Zr3Pd2Ni2Bi2P2 (Pm)

Zr3Pd2Ni2Bi2P2 was built from Zr3Pd2Ni2Bi4 (Pm) by replacing 50% of the Bi by Sb in an ordered pattern, then replacing Sb by P.

We optimised the atoms and lattice with plane-wave r2SCAN in VASP, keeping the symmetry. We then ran TASK (VASP) on the result. For comparison we relaxed it with PBEsol (VASP) and the machine-learned potential PET-OMat-S.

Computing times, on virtual CPUs of a shared Intel Xeon server
Method | k-points | One run
r2SCAN (VASP) | 4×7×4 | not given
PBEsol (VASP) | 4×7×4 | not given
TASK (VASP) | 4×7×4 | not given
PET-OMat-S | n/a | under 1 s on 1 CPU
PBEsol+DMFT (w2dynamics) | 10×6×4 | 16 min on 16 CPUs
One run is the wall time to compute the 11-atom cell from scratch, at fixed geometry with those k-points, plus any analysis of its bands, orbitals and charges, which differs between methods. DMFT's k-points and times are for primitive cells, which can have fewer atoms, and one run covers its bands and all the iterations of its loop.

The properties listed below are for a state with no moment on Ni. The formation energy's elemental references include orthorhombic P. TASK is a meta-GGA for band gaps, whose exchange depends strongly on the kinetic energy density, with LDA correlation. The density of states is a broadened average over interpolated bands, and can be 20% or more from the value at the Fermi level itself.

The crystal is monoclinic (Pm). Its primitive cell in fractional coordinates:
a, b, c = 6.808, 3.855, 7.713 Å; α, β, γ = 90°, 86.16°, 90°
Ni 0.6485 0 0.2766
Ni 0.4122 0.5 0.1726
Zr 0.0253 0 0.0769
Zr 0.553 0 0.943
Zr 0.4851 0.5 0.5778
Pd 0.187 0 0.7333
Pd 0.8765 0.5 0.8374
Bi 0.8088 0 0.5873
Bi 0.2537 0 0.3743
P 0.7503 0.5 0.1449
P 0.2803 0.5 0.9074

At 0 K, PET-OMat-S finds no imaginary vibration in a supercell of 44 atoms.

Property | r2SCAN | PBEsol | PET-OMat-S | TASK
Formation energy (eV/atom) | −0.730 | −0.738 | −0.663 | n/a
Volume per atom (Å³) | 18.36 | 17.86 | 18.58 | n/a
Bulk modulus (GPa) | n/a | n/a | 107 | n/a
Density of states within 0.4 eV of E_F (states/eV per atom) | 0.39 | 0.44 | n/a | 0.34

It has no band gap in r2SCAN, and the states at the Fermi level are mainly Zr d and Ni d. Dynamical mean-field theory (PBEsol+DMFT in w2dynamics; U = 8.5 eV and J = 0.93 eV on Ni d; U = 5.1 eV and J = 0.7 eV on Pd d; a static U of 2 eV on P p) describes the paramagnet at 600 K. Such results depend on U and J, and some true Mott insulators stay metals. The paramagnet is a Fermi liquid. It has a mass enhancement of 1.1 and no large unscreened d moment.